Hexagonal LiCaGa from first principles

This crystal was modelled from LiCaSn (P3m1) by replacing Sn by Ga.

Method
The geometry is from r2SCAN (our DFT code, 500 eV cutoff) under symmetry constraints. Values from PBEsol (our DFT code), the machine-learned potential PET-OMat-S and AM05 (VASP) follow a separate relaxation.

Computing times, on virtual CPUs of a shared Intel Xeon (Granite Rapids) server
Method | k-points | One run
r2SCAN (our DFT code) | 7×7×3 | 42 s on 1 CPU
PBEsol (our DFT code) | 7×7×3 | 11 s on 1 CPU
AM05 (VASP) | 7×7×3 | not given
r2SCAN+SOC (our DFT code) | 7×7×3 | 3 min on 2 CPUs
PET-OMat-S | n/a | under 1 s on 1 CPU
One run is the wall time to compute the 9-atom cell from scratch, at fixed geometry with those k-points, plus any analysis of its bands, orbitals and charges, which differs between methods.

A machine-learned potential finds that this structure, once disturbed, distorts and gains at least 18 meV per atom. The density of states is a broadened average over interpolated bands, and can be 20% or more from the value at the Fermi level itself.

Properties
Formation energy (eV/atom): r2SCAN gives −0.285, PBEsol gives −0.259, PET-OMat-S gives −0.269, AM05 gives −0.228
Volume per atom (Å³): r2SCAN gives 23.27, PBEsol gives 22.46, PET-OMat-S gives 23.53, AM05 gives 22.78
Bulk modulus (GPa): PBEsol gives 28, PET-OMat-S gives 26
Density of states at E_F (states/eV per atom): r2SCAN gives 0.75, PBEsol gives 0.84, AM05 gives 0.83
Shear modulus (GPa): PBEsol gives 14, PET-OMat-S gives 14
Debye temperature from elasticity (K): PBEsol gives 255, PET-OMat-S gives 266

It has no band gap in r2SCAN, and the states at the Fermi level are mainly Ga p and Ca d.

Stability
At 0 K, r2SCAN finds no imaginary vibration at the zone centre, though PET-OMat-S finds a vibration that is very soft or unstable.

Structure
The crystal is hexagonal (P-6m2). Its primitive cell in POSCAR format:
LiCaGa
1.0
4.8107 0 0
-2.4053 4.1662 0
0 0 10.4495
Li Ca Ga
3 3 3
Direct
0.3333 0.6667 0.8338
0.6667 0.3333 0.4951
0.3333 0.6667 0.1564
0 0 0.3281
0 0 0.6621
0 0 0.9951
0.3333 0.6667 0.4951
0.6667 0.3333 0.1276
0.6667 0.3333 0.8626